Relaxed structures: Cd2SSe

Biaxial strain was applied to Cd2SSe in the (100) plane. Positive strain is tensile. Indices refer to the conventional cell of the ordered crystal (Cm). On the hexagonal axes of the simpler crystal in which S and Se aren't told apart, (100) is of the type {10-12}. The atoms and the rest of the lattice relaxed, so that the only stress is the imposed one.

Cd2SSe (Cm), relaxed in PBE (GPAW):
{"group": "Cm", "cell": {"a": 15.799, "b": 4.28, "c": 10.188, "beta": 105.32}, "sites": [["Cd", "2a", 0.0555, 0, 0.6211], ["Cd", "2a", 0.1165, 0, 0.2169], ["Cd", "2a", 0.2218, 0.5, 0.9433], ["Cd", "2a", 0.2788, 0.5, 0.5662], ["Cd", "2a", 0.3856, 0, 0.2722], ["Cd", "2a", 0.4419, 0, 0.8808], ["S", "2a", 0.07, 0.5, 0.7672], ["S", "2a", 0.2374, 0, 0.0902], ["S", "2a", 0.3476, 0.5, 0.8229], ["Se", "2a", 0.0148, 0.5, 0.1478], ["Se", "2a", 0.1796, 0, 0.4877], ["Se", "2a", 0.4022, 0.5, 0.432]]}

Cd2SSe (Cm), -1% biaxial strain in the (100) plane, relaxed in PBE (GPAW):
{"group": "Cm", "cell": {"a": 15.948, "b": 4.237, "c": 10.086, "beta": 104.91}, "sites": [["Cd", "2a", 0.0556, 0, 0.6203], ["Cd", "2a", 0.1162, 0, 0.216], ["Cd", "2a", 0.2215, 0.5, 0.9423], ["Cd", "2a", 0.2788, 0.5, 0.5654], ["Cd", "2a", 0.3852, 0, 0.2711], ["Cd", "2a", 0.4417, 0, 0.88], ["S", "2a", 0.0706, 0.5, 0.7691], ["S", "2a", 0.2379, 0, 0.0918], ["S", "2a", 0.3473, 0.5, 0.8229], ["Se", "2a", 0.0143, 0.5, 0.1478], ["Se", "2a", 0.1795, 0, 0.4875], ["Se", "2a", 0.4032, 0.5, 0.434]]}

Cd2SSe (Cm), -0.5% biaxial strain in the (100) plane, relaxed in PBE (GPAW):
{"group": "Cm", "cell": {"a": 15.873, "b": 4.259, "c": 10.137, "beta": 105.11}, "sites": [["Cd", "2a", 0.0555, 0, 0.6207], ["Cd", "2a", 0.1163, 0, 0.2165], ["Cd", "2a", 0.2217, 0.5, 0.9429], ["Cd", "2a", 0.2788, 0.5, 0.5658], ["Cd", "2a", 0.3854, 0, 0.2717], ["Cd", "2a", 0.4418, 0, 0.8804], ["S", "2a", 0.0703, 0.5, 0.7682], ["S", "2a", 0.2377, 0, 0.091], ["S", "2a", 0.3474, 0.5, 0.8229], ["Se", "2a", 0.0145, 0.5, 0.1478], ["Se", "2a", 0.1795, 0, 0.4876], ["Se", "2a", 0.4027, 0.5, 0.433]]}

Cd2SSe (Cm), +0.5% biaxial strain in the (100) plane, relaxed in PBE (GPAW):
{"group": "Cm", "cell": {"a": 15.725, "b": 4.302, "c": 10.239, "beta": 105.54}, "sites": [["Cd", "2a", 0.0554, 0, 0.6214], ["Cd", "2a", 0.1167, 0, 0.2174], ["Cd", "2a", 0.2219, 0.5, 0.9438], ["Cd", "2a", 0.2788, 0.5, 0.5666], ["Cd", "2a", 0.3858, 0, 0.2726], ["Cd", "2a", 0.442, 0, 0.8812], ["S", "2a", 0.0697, 0.5, 0.7663], ["S", "2a", 0.2371, 0, 0.0893], ["S", "2a", 0.3478, 0.5, 0.8229], ["Se", "2a", 0.015, 0.5, 0.1479], ["Se", "2a", 0.1798, 0, 0.4879], ["Se", "2a", 0.4017, 0.5, 0.431]]}

Cd2SSe (Cm), +1% biaxial strain in the (100) plane, relaxed in PBE (GPAW):
{"group": "Cm", "cell": {"a": 15.653, "b": 4.323, "c": 10.29, "beta": 105.77}, "sites": [["Cd", "2a", 0.0554, 0, 0.6216], ["Cd", "2a", 0.1168, 0, 0.2179], ["Cd", "2a", 0.2221, 0.5, 0.9442], ["Cd", "2a", 0.2788, 0.5, 0.5671], ["Cd", "2a", 0.3859, 0, 0.273], ["Cd", "2a", 0.4421, 0, 0.8817], ["S", "2a", 0.0694, 0.5, 0.7654], ["S", "2a", 0.2368, 0, 0.0885], ["S", "2a", 0.348, 0.5, 0.823], ["Se", "2a", 0.0153, 0.5, 0.148], ["Se", "2a", 0.1799, 0, 0.4881], ["Se", "2a", 0.4012, 0.5, 0.43]]}

Cd2SSe (Cm), +1% biaxial strain in the (100) plane, other dimensions held, relaxed in PBE (GPAW):
{"group": "Cm", "cell": {"a": 15.81, "b": 4.323, "c": 10.29, "beta": 105.47}, "sites": [["Cd", "2a", 0.0555, 0, 0.6212], ["Cd", "2a", 0.1164, 0, 0.2174], ["Cd", "2a", 0.2219, 0.5, 0.9438], ["Cd", "2a", 0.2788, 0.5, 0.5665], ["Cd", "2a", 0.3856, 0, 0.2727], ["Cd", "2a", 0.442, 0, 0.8813], ["S", "2a", 0.0698, 0.5, 0.7664], ["S", "2a", 0.2371, 0, 0.0896], ["S", "2a", 0.3477, 0.5, 0.8226], ["Se", "2a", 0.0149, 0.5, 0.1478], ["Se", "2a", 0.1799, 0, 0.4879], ["Se", "2a", 0.4019, 0.5, 0.4311]]}
